Relaxed structures: MoIr3

The amount of Co in MoIr3 was varied, by putting it in place of one Mo atom in cells of 24 and 16 atoms. In each cell the atoms and the lattice relaxed.

MoIr3 (P63/mmc), relaxed in SOGGA11 (VASP):
{"group": "P6_3/mmc", "cell": {"a": 5.518, "c": 4.394}, "sites": [["Ir", "6h", 0.1666, 0.3332, 0.25], ["Mo", "2d", "1/3", "2/3", 0.75]]}

Co substituting for Mo in MoIr3 (P63/mmc), 16.7% Co, spin-polarized, relaxed in PBEsol (our DFT code):
{"group": "R32", "cell": {"a": 9.459, "c": 13.084}, "sites": [["Co", "3a", 0, 0, 0], ["Ir", "9d", 0, 0.501, 0], ["Ir", "9e", 0, 0.8322, 0.5], ["Ir", "18f", 0.0002, 0.834, 0.1669], ["Ir", "18f", 0.0004, 0.5007, 0.6665], ["Mo", "6c", 0, 0, 0.3322], ["Mo", "9e", 0, 0.3333, 0.5]]}

Co substituting for Mo in MoIr3 (P63/mmc), 16.7% Co, spin-polarized, relaxed in SOGGA11 (VASP):
{"group": "R32", "cell": {"a": 9.528, "c": 13.167}, "sites": [["Co", "3b", 0, 0, 0.5], ["Ir", "9d", 0, 0.8325, 0], ["Ir", "9e", 0, 0.5008, 0.5], ["Ir", "18f", 0.0002, 0.5004, 0.8335], ["Ir", "18f", 0.0003, 0.8338, 0.6673], ["Mo", "6c", 0, 0, 0.1681], ["Mo", "9d", 0, 0.3334, 0]]}

Co substituting for Mo in MoIr3 (P63/mmc), 16.7% Co, spin-polarized, relaxed in r2SCAN (our DFT code):
{"group": "R32", "cell": {"a": 9.498, "c": 13.148}, "sites": [["Co", "3b", 0, 0, 0.5], ["Ir", "9d", 0, 0.8323, 0], ["Ir", "9e", 0, 0.5011, 0.5], ["Ir", "18f", 0.0002, 0.5006, 0.1666], ["Ir", "18f", 0.0002, 0.8337, 0.6673], ["Mo", "6c", 0, 0, 0.1681], ["Mo", "9d", 0, 0.3334, 0]]}

Co substituting for Mo in MoIr3 (P63/mmc), 16.7% Co, spin-polarized, relaxed in HSE06 (our DFT code):
{"group": "R32", "cell": {"a": 9.449, "c": 13.1}, "sites": [["Co", "3a", 0, 0, 0], ["Ir", "9d", 0, 0.5012, 0], ["Ir", "9e", 0, 0.8323, 0.5], ["Ir", "18f", 0.0001, 0.833, 0.1685], ["Ir", "18f", 0.0003, 0.5007, 0.3331], ["Mo", "6c", 0, 0, 0.3316], ["Mo", "9e", 0, 0.3338, 0.5]]}

Co substituting for Mo in MoIr3 (P63/mmc), 25% Co, spin-polarized, relaxed in PBEsol (our DFT code):
{"group": "P-6m2", "cell": {"a": 5.458, "c": 8.7}, "sites": [["Co", "1a", 0, 0, 0], ["Ir", "3j", 0.5002, 0.0004, 0], ["Ir", "3k", 0.501, 0.002, 0.5], ["Ir", "6n", 0.3321, 0.1661, 0.2498], ["Mo", "1b", 0, 0, 0.5], ["Mo", "2h", "1/3", "2/3", 0.2486]]}

Co substituting for Mo in MoIr3 (P63/mmc), 25% Co, spin-polarized, relaxed in SOGGA11 (VASP):
{"group": "P-6m2", "cell": {"a": 5.5, "c": 8.758}, "sites": [["Co", "1a", 0, 0, 0], ["Ir", "3j", 0.5003, 0.0005, 0], ["Ir", "3k", 0.5005, 0.0011, 0.5], ["Ir", "6n", 0.3327, 0.1663, 0.2507], ["Mo", "1b", 0, 0, 0.5], ["Mo", "2h", "1/3", "2/3", 0.2479]]}

Co substituting for Mo in MoIr3 (P63/mmc), 25% Co, spin-polarized, relaxed in r2SCAN (our DFT code):
{"group": "P-6m2", "cell": {"a": 5.482, "c": 8.745}, "sites": [["Co", "1a", 0, 0, 0], ["Ir", "3j", 0.5004, 0.0008, 0], ["Ir", "3k", 0.5008, 0.0017, 0.5], ["Ir", "6n", 0.3331, 0.1666, 0.2503], ["Mo", "1b", 0, 0, 0.5], ["Mo", "2h", "1/3", "2/3", 0.2479]]}

Co substituting for Mo in MoIr3 (P63/mmc), 25% Co, spin-polarized, relaxed in HSE06 (our DFT code):
{"group": "P-6m2", "cell": {"a": 5.453, "c": 8.728}, "sites": [["Co", "1a", 0, 0, 0], ["Ir", "3j", 0.5011, 0.0022, 0], ["Ir", "3k", 0.5001, 0.0001, 0.5], ["Ir", "6n", 0.335, 0.1675, 0.2527], ["Mo", "1b", 0, 0, 0.5], ["Mo", "2h", "1/3", "2/3", 0.2461]]}
